Relaxed structures: LaSc2Ni

In LaSc2Ni, one Ni atom in 8 was replaced by Mn or Co. All runs used one cell of 32 atoms, in which the atoms and the lattice relaxed.

LaSc2Ni (P4/mmm), relaxed in PBEsol:
{"group": "P4/mmm", "cell": {"a": 3.236, "c": 8.299}, "sites": [["La", "1a", 0, 0, 0], ["Ni", "1b", 0, 0, 0.5], ["Sc", "2h", 0.5, 0.5, 0.3238]]}

LaSc2Ni (P4/mmm), relaxed in r2SCAN+rVV10:
{"group": "P4/mmm", "cell": {"a": 3.25, "c": 8.523}, "sites": [["La", "1a", 0, 0, 0], ["Ni", "1b", 0, 0, 0.5], ["Sc", "2h", 0.5, 0.5, 0.3272]]}

LaSc2Ni (P4/mmm), relaxed in HSE06:
{"group": "P4/mmm", "cell": {"a": 3.277, "c": 8.595}, "sites": [["La", "1a", 0, 0, 0], ["Ni", "1b", 0, 0, 0.5], ["Sc", "2h", 0.5, 0.5, 0.328]]}

Mn substituting for Ni in LaSc2Ni (P4/mmm), 1 in 8, relaxed in r2SCAN:
{"group": "I4/mmm", "cell": {"a": 9.208, "c": 17.259}, "sites": [["La", "4d", 0, 0.5, 0.25], ["La", "4e", 0, 0, 0.25], ["La", "8f", 0.25, 0.25, 0.25], ["Mn", "2a", 0, 0, 0], ["Ni", "2b", 0, 0, 0.5], ["Ni", "4c", 0, 0.5, 0], ["Ni", "8h", 0.2469, 0.2469, 0], ["Sc", "16n", 0, 0.2473, 0.086], ["Sc", "16n", 0, 0.2501, 0.4146]]}

Mn substituting for Ni in LaSc2Ni (P4/mmm), 1 in 8, relaxed in PBEsol:
{"group": "I4/mmm", "cell": {"a": 9.117, "c": 16.743}, "sites": [["La", "4d", 0, 0.5, 0.25], ["La", "4e", 0, 0, 0.2508], ["La", "8f", 0.25, 0.25, 0.25], ["Mn", "2a", 0, 0, 0], ["Ni", "2b", 0, 0, 0.5], ["Ni", "4c", 0, 0.5, 0], ["Ni", "8h", 0.248, 0.248, 0], ["Sc", "16n", 0, 0.2465, 0.0877], ["Sc", "16n", 0, 0.2505, 0.4125]]}

Mn substituting for Ni in LaSc2Ni (P4/mmm), 1 in 8, relaxed in r2SCAN+rVV10:
{"group": "I4/mmm", "cell": {"a": 9.171, "c": 17.137}, "sites": [["La", "4d", 0, 0.5, 0.25], ["La", "4e", 0, 0, 0.2502], ["La", "8f", 0.25, 0.25, 0.25], ["Mn", "2a", 0, 0, 0], ["Ni", "2b", 0, 0, 0.5], ["Ni", "4c", 0, 0.5, 0], ["Ni", "8h", 0.2469, 0.2469, 0], ["Sc", "16n", 0, 0.2473, 0.0865], ["Sc", "16n", 0, 0.2501, 0.4141]]}

Mn substituting for Ni in LaSc2Ni (P4/mmm), 1 in 8, relaxed in HSE06:
{"group": "I4/mmm", "cell": {"a": 9.255, "c": 17.294}, "sites": [["La", "4d", 0, 0.5, 0.25], ["La", "4e", 0, 0, 0.2505], ["La", "8f", 0.25, 0.25, 0.25], ["Mn", "2a", 0, 0, 0], ["Ni", "2b", 0, 0, 0.5], ["Ni", "4c", 0, 0.5, 0], ["Ni", "8h", 0.2446, 0.2446, 0], ["Sc", "16n", 0, 0.2468, 0.0858], ["Sc", "16n", 0, 0.2497, 0.4148]]}

Co substituting for Ni in LaSc2Ni (P4/mmm), 1 in 8, relaxed in r2SCAN:
{"group": "I4/mmm", "cell": {"a": 9.214, "c": 17.177}, "sites": [["Co", "2a", 0, 0, 0], ["La", "4d", 0, 0.5, 0.25], ["La", "4e", 0, 0, 0.2495], ["La", "8f", 0.25, 0.25, 0.25], ["Ni", "2b", 0, 0, 0.5], ["Ni", "4c", 0, 0.5, 0], ["Ni", "8h", 0.2481, 0.2481, 0], ["Sc", "16n", 0, 0.2479, 0.0859], ["Sc", "16n", 0, 0.2502, 0.4142]]}

Co substituting for Ni in LaSc2Ni (P4/mmm), 1 in 8, relaxed in PBEsol:
{"group": "I4/mmm", "cell": {"a": 9.132, "c": 16.633}, "sites": [["Co", "2a", 0, 0, 0], ["La", "4d", 0, 0.5, 0.25], ["La", "4e", 0, 0, 0.2504], ["La", "8f", 0.25, 0.25, 0.25], ["Ni", "2b", 0, 0, 0.5], ["Ni", "4c", 0, 0.5, 0], ["Ni", "8h", 0.2495, 0.2495, 0], ["Sc", "16n", 0, 0.2473, 0.0878], ["Sc", "16n", 0, 0.2505, 0.412]]}

Co substituting for Ni in LaSc2Ni (P4/mmm), 1 in 8, relaxed in r2SCAN+rVV10:
{"group": "I4/mmm", "cell": {"a": 9.178, "c": 17.056}, "sites": [["Co", "2a", 0, 0, 0], ["La", "4d", 0, 0.5, 0.25], ["La", "4e", 0, 0, 0.2497], ["La", "8f", 0.25, 0.25, 0.25], ["Ni", "2b", 0, 0, 0.5], ["Ni", "4c", 0, 0.5, 0], ["Ni", "8h", 0.248, 0.248, 0], ["Sc", "16n", 0, 0.2479, 0.0864], ["Sc", "16n", 0, 0.2502, 0.4137]]}

Co substituting for Ni in LaSc2Ni (P4/mmm), 1 in 8, relaxed in HSE06:
{"group": "I4/mmm", "cell": {"a": 9.251, "c": 17.208}, "sites": [["Co", "2a", 0, 0, 0], ["La", "4d", 0, 0.5, 0.25], ["La", "4e", 0, 0, 0.2497], ["La", "8f", 0.25, 0.25, 0.25], ["Ni", "2b", 0, 0, 0.5], ["Ni", "4c", 0, 0.5, 0], ["Ni", "8h", 0.244, 0.244, 0], ["Sc", "16n", 0, 0.2479, 0.0861], ["Sc", "16n", 0, 0.2498, 0.4143]]}
